Pb4Cd2Se3S3 (C2)

Pb4Cd2Se3S3 was built from Pb2CdS3 (Immm; itself made from PbS by substitution) by replacing 50% of the S by Se in an ordered pattern.

Method
The geometry is from r2SCAN (our DFT code, 500 eV cutoff) under symmetry constraints. Single-point runs followed with the hybrid HSE06 (VASP). Values from PBEsol (our DFT code) follow a separate relaxation.

Computing times, on virtual CPUs of a shared Intel Xeon server
Method | k-points | One run
r2SCAN (our DFT code) | 4×4×4 | 3.5 min on 1 CPU
PBEsol (our DFT code) | 4×4×4 | 2.1 min on 1 CPU
mBJ (VASP) | 4×4×4 | not given
TASK (VASP) | 4×4×4 | not given
HSE06 (VASP) | 2×2×2 | not given
HISS (our DFT code) | 2×2×2 | 2.2 min on 1 CPU
One run is the wall time to compute the 12-atom cell from scratch, at fixed geometry with those k-points, plus any analysis of its bands, orbitals and charges, which differs between methods.

Spin-orbit coupling is left out of the properties listed below, though the crystal holds Pb. The formation energy's elemental references include the S8 molecule.

Structure
The crystal is monoclinic (C2). Its primitive cell in POSCAR format:
Pb4Cd2Se3S3
1.0
2.999 -2.0684 -6.2682
-2.999 2.0684 -6.2682
5.9971 4.1354 0
Se S Cd Pb
3 3 2 4
Direct
0.6021 0.1021 0.75
0.4002 0.9002 0.25
0.7479 0.2479 0.25
0.1004 0.6004 0.25
0.8981 0.3981 0.75
0.2523 0.7523 0.75
0.0045 0.9956 0.5027
0.4956 0.5045 0.9973
0.3194 0.3474 0.5
0.8474 0.8194 0
0.1625 0.1695 0.9922
0.6695 0.6625 0.5078

Properties
Property | Method and value
Band gap (eV) | r2SCAN gives 0.74, HSE06 gives 1.00, PBEsol gives 0.27
Formation energy (eV/atom) | r2SCAN gives −0.668, PBEsol gives −0.518
Volume per atom (Å³) | r2SCAN gives 25.92, PBEsol gives 25.03
Harmonic-mean hole mass (m_e) | r2SCAN gives 0.28

In r2SCAN the gap is indirect; the valence edge is mainly S p, Se p and Pb s; the conduction edge is mainly Cd s and Pb p. TASK in the program VASP disagrees on the band gap, giving 1.34 eV.

Stability
At 0 K, r2SCAN finds it unstable, with imaginary vibration at the zone centre (down to 39i cm⁻¹).